Crystal record: Mo3NbAl2N2 (P3m1)

Mo3NbAl2N2 was modelled from Ti3NbAl2N2 (P3m1) by replacing Ti by Mo.

VASP relaxed the cell in r2SCAN, with PBE PAW potentials (N, Al, Nb_sv, Mo_sv), a 520 eV cutoff, Gaussian smearing of 0.1 eV. That geometry also served for RPA@r2SCAN (VASP). A copy was also relaxed with PBEsol (VASP).

Computing times, on virtual CPUs of a shared Intel Xeon server
Method | k-points | One run
r2SCAN (VASP) | 15×15×3 | not given
PBEsol (VASP) | 15×15×3 | not given
rSCAN (GPAW) | 15×15×3 | 4 min on 8 CPUs
RPA@r2SCAN (VASP) | n/a | not given
One run is the wall time to compute the 8-atom cell from scratch, at fixed geometry with those k-points, plus any analysis of its bands, orbitals and charges, which differs between methods. The RPA's time for a cell covers about twenty starts of its program, on the primitive cell and several k-meshes, which count as one run.

The RPA's numerical error is about 5 meV per atom in a crystal with a clear gap and 15 in one without, or at times three times that, so it doesn't resolve smaller differences. Optical values are for the mean permittivity over polarisations, from direct transitions, broadened by 0.1 eV or more, and lack excitons, local fields and phonons. They have a k-mesh of their own (22×22×4), which can leave them a few per cent off. Free electrons have Gaussian fillings of 0.2 eV here, and an assumed damping of 0.1 eV. In tests on known metals, the reflectance of orange or red light was typically 5 points off, but up to 30 in coloured ones such as copper and gold. In tests on known crystals, the index and extinction at 193 nm were typically 0.1 off, and at times 0.6.

The crystal is trigonal (P3m1). Its primitive cell in fractional coordinates:
a, b, c = 2.878, 2.878, 14.556 Å; α, β, γ = 90°, 90°, 120°
N 0.6667 0.3333 0.4096
N 0.6667 0.3333 0.914
Al 0 0 0.6566
Al 0.3333 0.6667 0.1597
Mo 0 0 0.0063
Mo 0 0 0.3138
Mo 0.3333 0.6667 0.5043
Nb 0.3333 0.6667 0.8148

Formation energy (eV/atom): r2SCAN gives −0.408, PBEsol gives −0.437, RPA@r2SCAN gives −0.349
Volume per atom (Å³): r2SCAN gives 13.05, PBEsol gives 12.91
Reflectance at 589 nm (%): r2SCAN gives 51.7, PBEsol gives 49.3
Refractive index at 589 nm: r2SCAN gives 4.19, PBEsol gives 3.62
Extinction coefficient at 193 nm: r2SCAN gives 2.58, PBEsol gives 2.57

It has no band gap in r2SCAN, and the states at the Fermi level are mainly Mo d.

At 0 K, the machine-learned potential PET-MAD-S 1.6 finds no imaginary vibration in a supercell of 32 atoms.